Relaxed structures: InSb

In InSb, every In atom was replaced by Al or Ga. Each began in the structure of InSb, and the atoms and the lattice relaxed within its symmetry.

InSb (P63mc), relaxed in WC (GPAW):
{"group": "P6_3mc", "cell": {"a": 4.582, "c": 7.54}, "sites": [["In", "2b", "1/3", "2/3", 0.9999], ["Sb", "2b", "1/3", "2/3", 0.3738]]}

AlSb (P63mc), relaxed in WC (GPAW):
{"group": "P6_3mc", "cell": {"a": 4.336, "c": 7.14}, "sites": [["Al", "2b", "1/3", "2/3", 0.9998], ["Sb", "2b", "1/3", "2/3", 0.3739]]}

GaSb (P63mc), relaxed in WC (GPAW):
{"group": "P6_3mc", "cell": {"a": 4.307, "c": 7.099}, "sites": [["Ga", "2b", "1/3", "2/3", 0.9999], ["Sb", "2b", "1/3", "2/3", 0.3738]]}

GaSb (P63mc), held on the lattice of InSb, relaxed in r2SCAN (our DFT code):
{"group": "P6_3mc", "cell": {"a": 4.623, "c": 7.61}, "sites": [["Ga", "2b", "1/3", "2/3", 0.9994], ["Sb", "2b", "1/3", "2/3", 0.3743]]}

GaSb (P63mc), held on the lattice of InSb, relaxed in WC (GPAW):
{"group": "P6_3mc", "cell": {"a": 4.582, "c": 7.54}, "sites": [["Ga", "2b", "1/3", "2/3", 0.9993], ["Sb", "2b", "1/3", "2/3", 0.3744]]}
